Relaxed structures: CuSn3

Hydrostatic pressure was applied to CuSn3. The atoms and the lattice relaxed at each pressure.

CuSn3 (C2/m), unstable to distortion according to a learned potential, relaxed in PBEsol (VASP):
{"group": "C2/m", "cell": {"a": 6.796, "b": 3.262, "c": 8.281, "beta": 98.64}, "sites": [["Cu", "2c", 0, 0, 0.5], ["Sn", "2b", 0, 0.5, 0], ["Sn", "4i", 0.2289, 0.5, 0.7051]]}

CuSn3 (C2/m), at 2 GPa, relaxed in PBEsol (VASP):
{"group": "C2/m", "cell": {"a": 6.752, "b": 3.217, "c": 8.202, "beta": 98.41}, "sites": [["Cu", "2c", 0, 0, 0.5], ["Sn", "2b", 0, 0.5, 0], ["Sn", "4i", 0.2295, 0.5, 0.7064]]}

CuSn3 (C2/m), at 4 GPa, relaxed in PBEsol (VASP):
{"group": "C2/m", "cell": {"a": 6.704, "b": 3.181, "c": 8.14, "beta": 98.25}, "sites": [["Cu", "2c", 0, 0, 0.5], ["Sn", "2b", 0, 0.5, 0], ["Sn", "4i", 0.23, 0.5, 0.7074]]}

CuSn3 (C2/m), at 6 GPa, relaxed in PBEsol (VASP):
{"group": "C2/m", "cell": {"a": 6.664, "b": 3.151, "c": 8.076, "beta": 98.12}, "sites": [["Cu", "2c", 0, 0, 0.5], ["Sn", "2b", 0, 0.5, 0], ["Sn", "4i", 0.2304, 0.5, 0.7083]]}
